Computed properties of Zr6InSi (P-6m2)

This crystal was modelled from Ti6GaSi (P-6m2) by replacing Ti by Zr, then replacing Ga by In.

How was it computed?
The geometry is from r2SCAN (VASP, 500 eV cutoff) under symmetry constraints. Values from PBEsol (GPAW) and the machine-learned potential PET-OMAD-S follow a separate relaxation.

Computing times, on virtual CPUs of a shared Intel Xeon server
Method | k-points | One run
r2SCAN (VASP) | 7×7×7 | not given
PBEsol (GPAW) | 7×7×7 | 2.5 min on 2 CPUs
SCAN (VASP) | 7×7×7 | not given
mTASK (VASP) | 7×7×7 | not given
HSE06 (VASP) | 6×6×6 | not given
HSEsol (VASP) | 6×6×6 | not given
PET-OMAD-S | n/a | under 1 s on 1 CPU
One run is the wall time to compute the 8-atom cell from scratch, at fixed geometry with those k-points, plus any analysis of its bands, orbitals and charges, which differs between methods. HSE06 (VASP) takes its exact exchange from every second k-point along each axis. HSEsol (VASP) takes its exact exchange from every second k-point along each axis.

Optical values are for the mean permittivity over polarisations, from direct transitions, broadened by 0.1 eV or more, and lack excitons, local fields and phonons. They have a k-mesh of their own (10×10×10), which can leave them a few per cent off. Free electrons have Gaussian fillings of 0.2 eV here, and an assumed damping of 0.1 eV. In tests on known metals, the reflectance of orange or red light was typically 5 points off, but up to 30 in coloured ones such as copper and gold. In tests on known crystals, the index and extinction at 193 nm were typically 0.1 off, and at times 0.6. A review of the runs doubts the extinction coefficient at 193 nm, refractive index at 589 nm and reflectance at 589 nm from mTASK (VASP), as the run may have ended in a false, metastable or unconverged electronic or spin state.

What does the calculation predict?
Property | r2SCAN | PBEsol | PET-OMAD-S
Formation energy (eV/atom) | −0.311 | −0.338 | −0.330
Volume per atom (Å³) | 21.20 | 20.36 | 20.47
Reflectance at 589 nm (%) | 55.5 | 57.0 | n/a
Refractive index at 589 nm | 3.25 | 3.15 | n/a
Extinction coefficient at 193 nm | 2.43 | 2.46 | n/a
Bulk modulus (GPa) | n/a | n/a | 109

It has no band gap in r2SCAN, and the states at the Fermi level are mainly Zr d. It has none in HSE06 or HSEsol either.

What is known of its stability?
At 0 K, PET-OMAD-S finds no imaginary vibration in a supercell of 64 atoms.

Where are the atoms?
data_Zr6InSi
_symmetry_space_group_name_H-M 'P-6m2'
_symmetry_Int_Tables_number 187
_cell_length_a 6.203
_cell_length_b 6.203
_cell_length_c 5.09
_cell_angle_alpha 90
_cell_angle_beta 90
_cell_angle_gamma 120
loop_
_atom_site_label
_atom_site_fract_x
_atom_site_fract_y
_atom_site_fract_z
Si1 0 0 0.5
Zr1 0.1608 0.3217 0
Zr2 0.5018 0.0037 0.5
In1 0.6667 0.3333 0